Orthorhombic GaAlPN from first principles

GaAlPN was built from GaAlP2 (P-4m2; itself made from GaP by substitution) by replacing 50% of the P by N in an ordered pattern.

How was it computed?
The geometry is from PBE (VASP, 520 eV cutoff) under symmetry constraints. Single-point runs followed with G0W0@PBE (VASP). Values from the machine-learned potential PET-OMat-S follow a separate relaxation.

Computing times, on virtual CPUs of a shared server
Method | k-points | One run
PBE (VASP) | 5×5×5 | not given
revTPSS (VASP) | 5×5×5 | not given
HSE06@PBE (GPAW) | 3×3×3 | 62 s on 2 CPUs
G0W0@PBE (VASP) | 2×2×2 | not given
PET-OMat-S | n/a | under 1 s on 1 CPU
One run is the wall time to compute the 8-atom cell from scratch, at fixed geometry with those k-points, plus any analysis of its bands, orbitals and charges, which differs between methods.

The G0W0@PBE gap is rough, as its k-mesh is coarse. The formation energy's elemental references include orthorhombic P.

Where are the atoms?
data_GaAlPN
_symmetry_space_group_name_H-M 'I212121'
_symmetry_Int_Tables_number 24
_cell_length_a 4.995
_cell_length_b 5.039
_cell_length_c 9.752
_cell_angle_alpha 90
_cell_angle_beta 90
_cell_angle_gamma 90
loop_
_atom_site_label
_atom_site_fract_x
_atom_site_fract_y
_atom_site_fract_z
Al1 0.25 0.9321 0
N1 0 0.25 0.3811
P1 0 0.25 0.8781
Ga1 0.8077 0 0.25

What does the calculation predict?
Property | Method and value
Band gap (eV) | PBE gives 1.79, G0W0@PBE gives 2.45
Formation energy (eV/atom) | PBE gives −0.580, PET-OMat-S gives −0.604
Volume per atom (Å³) | PBE gives 15.34, PET-OMat-S gives 15.31
Bulk modulus (GPa) | PET-OMat-S gives 115

In PBE the gap is indirect; the valence edge is mainly P p and N p.

What is known of its stability?
At 0 K, PBE finds no imaginary vibration at the zone centre. Its PBE energy of mixing from GaAlP2 and GaAlN2 in the P-4m2 structure is +145 meV/atom.